Ni2Co3 (I4/mmm)

Ni2Co3 was built from Rh2Co3 (I4/mmm) by replacing Rh by Ni.

VASP relaxed the cell in PBEsol, with PBE PAW potentials (Co, Ni), a 450 eV cutoff, Gaussian smearing of 0.1 eV. That geometry also served for MVS (VASP). A copy was also relaxed with the machine-learned potential PET-OMat-S.

Computing times, on virtual CPUs of a shared Intel Xeon server
Method | k-points | One run
PBEsol (VASP) | 15×15×15 | not given
MVS (VASP) | 15×15×15 | not given
PET-OMat-S | n/a | under 1 s on 1 CPU
PBEsol+DMFT (w2dynamics) | 14×14×14 | 18 min on 8 CPUs
One run is the wall time to compute the 5-atom cell from scratch, at fixed geometry with those k-points, plus any analysis of its bands, orbitals and charges, which differs between methods. DMFT's k-points and times are for primitive cells, which can have fewer atoms, and one run covers its bands and all the iterations of its loop.

MVS is the meta-GGA “made very simple”, a forerunner of SCAN. The density of states is a broadened average over interpolated bands, and can be 20% or more from the value at the Fermi level itself. Bulk Ni2Co3 was computed with parallel spins. At its relaxed geometry under PBEsol, one antiparallel start ends about 130 meV per magnetic atom higher, and no other order was tried.

The crystal is tetragonal, I4/mmm (No. 139), with a = 2.446 Å, c = 17.334 Å. Its sites are Co 2a (0, 0, 0), 4e (0, 0, 0.4005); Ni 4e (0, 0, 0.1991).

At 0 K, PET-OMat-S finds no imaginary vibration in a supercell of 80 atoms.

Property | Method and value
Formation energy (eV/atom) | PBEsol gives −0.001, PET-OMat-S gives 0.000
Spin moment per atom (μB) | PBEsol gives 1.23, MVS gives 1.38
Volume per atom (Å³) | PBEsol gives 10.37, PET-OMat-S gives 10.81
Bulk modulus (GPa) | PET-OMat-S gives 177
Density of states at E_F (states/eV per atom) | PBEsol gives 1.06, MVS gives 0.95

It has no band gap in PBEsol, and the states at the Fermi level are mainly Co d and Ni d. r2SCAN in the program VASP has no result, as it relaxes the parent to another structure. Dynamical mean-field theory (PBEsol+DMFT in w2dynamics; U = 7.3 eV and J = 0.88 eV on Co d; U = 8.5 eV and J = 0.93 eV on Ni d) describes the paramagnet at 600 K. Such results depend on U and J. The paramagnet is a Fermi liquid. It has a mass enhancement of 2.2 and unscreened d moments of up to 0.8 μB.